Relaxed structures: Mg4PdZn2

In Mg4PdZn2, every Zn atom was replaced by Cu, Ag, Pt or Hg. Each began in the structure of Mg4PdZn2, and the atoms and the lattice relaxed within its symmetry.

Mg4PdZn2 (R-3m), relaxed in HISS (our DFT code):
{"group": "R-3m", "cell": {"a": 4.575, "c": 21.756}, "sites": [["Mg", "6c", 0, 0, 0.1267], ["Mg", "6c", 0, 0, 0.3779], ["Pd", "3a", 0, 0, 0], ["Zn", "6c", 0, 0, 0.254]]}

Mg4PdCu2 (R-3m), relaxed in HISS (our DFT code):
{"group": "R-3m", "cell": {"a": 4.444, "c": 21.702}, "sites": [["Cu", "6c", 0, 0, 0.2561], ["Mg", "6c", 0, 0, 0.1278], ["Mg", "6c", 0, 0, 0.3787], ["Pd", "3a", 0, 0, 0]]}

Mg4PdAg2 (R-3m), relaxed in HISS (our DFT code):
{"group": "R-3m", "cell": {"a": 4.584, "c": 22.535}, "sites": [["Ag", "6c", 0, 0, 0.2536], ["Mg", "6c", 0, 0, 0.1265], ["Mg", "6c", 0, 0, 0.3759], ["Pd", "3a", 0, 0, 0]]}

Mg4PdPt2 (R-3m), relaxed in PBEsol (our DFT code):
{"group": "R-3m", "cell": {"a": 4.443, "c": 21.281}, "sites": [["Mg", "6c", 0, 0, 0.1288], ["Mg", "6c", 0, 0, 0.3817], ["Pd", "3a", 0, 0, 0], ["Pt", "6c", 0, 0, 0.2546]]}

Mg4PdPt2 (R-3m), relaxed in HSE06 (our DFT code):
{"group": "R-3m", "cell": {"a": 4.464, "c": 21.385}, "sites": [["Mg", "6c", 0, 0, 0.1287], ["Mg", "6c", 0, 0, 0.3816], ["Pd", "3a", 0, 0, 0], ["Pt", "6c", 0, 0, 0.2542]]}

Mg4PdPt2 (R-3m), relaxed in HISS (our DFT code):
{"group": "R-3m", "cell": {"a": 4.463, "c": 21.379}, "sites": [["Mg", "6c", 0, 0, 0.1287], ["Mg", "6c", 0, 0, 0.3816], ["Pd", "3a", 0, 0, 0], ["Pt", "6c", 0, 0, 0.2543]]}

Mg4PdHg2 (R-3m), relaxed in PBEsol (our DFT code):
{"group": "R-3m", "cell": {"a": 4.644, "c": 22.539}, "sites": [["Hg", "6c", 0, 0, 0.2498], ["Mg", "6c", 0, 0, 0.1245], ["Mg", "6c", 0, 0, 0.3739], ["Pd", "3a", 0, 0, 0]]}

Mg4PdHg2 (R-3m), relaxed in BEEF-vdW (VASP):
{"group": "R-3m", "cell": {"a": 4.755, "c": 23.178}, "sites": [["Hg", "6c", 0, 0, 0.2468], ["Mg", "6c", 0, 0, 0.1229], ["Mg", "6c", 0, 0, 0.3717], ["Pd", "3a", 0, 0, 0]]}

Mg4PdHg2 (R-3m), relaxed in HSE06 (our DFT code):
{"group": "R-3m", "cell": {"a": 4.688, "c": 22.692}, "sites": [["Hg", "6c", 0, 0, 0.2492], ["Mg", "6c", 0, 0, 0.1243], ["Mg", "6c", 0, 0, 0.3735], ["Pd", "3a", 0, 0, 0]]}

Mg4PdHg2 (R-3m), relaxed in HISS (our DFT code):
{"group": "R-3m", "cell": {"a": 4.688, "c": 22.693}, "sites": [["Hg", "6c", 0, 0, 0.2494], ["Mg", "6c", 0, 0, 0.1243], ["Mg", "6c", 0, 0, 0.3736], ["Pd", "3a", 0, 0, 0]]}

Mg4PdHg2 (R-3m), held on the lattice of Mg4PdZn2, relaxed in r2SCAN (our DFT code):
{"group": "R-3m", "cell": {"a": 4.537, "c": 21.749}, "sites": [["Hg", "6c", 0, 0, 0.2502], ["Mg", "6c", 0, 0, 0.1256], ["Mg", "6c", 0, 0, 0.3763], ["Pd", "3a", 0, 0, 0]]}

Mg4PdHg2 (R-3m), held on the lattice of Mg4PdZn2, relaxed in PBEsol (our DFT code):
{"group": "R-3m", "cell": {"a": 4.52, "c": 21.627}, "sites": [["Hg", "6c", 0, 0, 0.2511], ["Mg", "6c", 0, 0, 0.1261], ["Mg", "6c", 0, 0, 0.3774], ["Pd", "3a", 0, 0, 0]]}

Mg4PdHg2 (R-3m), held on the lattice of Mg4PdZn2, relaxed in HSE06 (our DFT code):
{"group": "R-3m", "cell": {"a": 4.578, "c": 21.782}, "sites": [["Hg", "6c", 0, 0, 0.2508], ["Mg", "6c", 0, 0, 0.1256], ["Mg", "6c", 0, 0, 0.3772], ["Pd", "3a", 0, 0, 0]]}

Mg4PdHg2 (R-3m), held on the lattice of Mg4PdZn2, relaxed in HISS (our DFT code):
{"group": "R-3m", "cell": {"a": 4.576, "c": 21.754}, "sites": [["Hg", "6c", 0, 0, 0.251], ["Mg", "6c", 0, 0, 0.1256], ["Mg", "6c", 0, 0, 0.3773], ["Pd", "3a", 0, 0, 0]]}
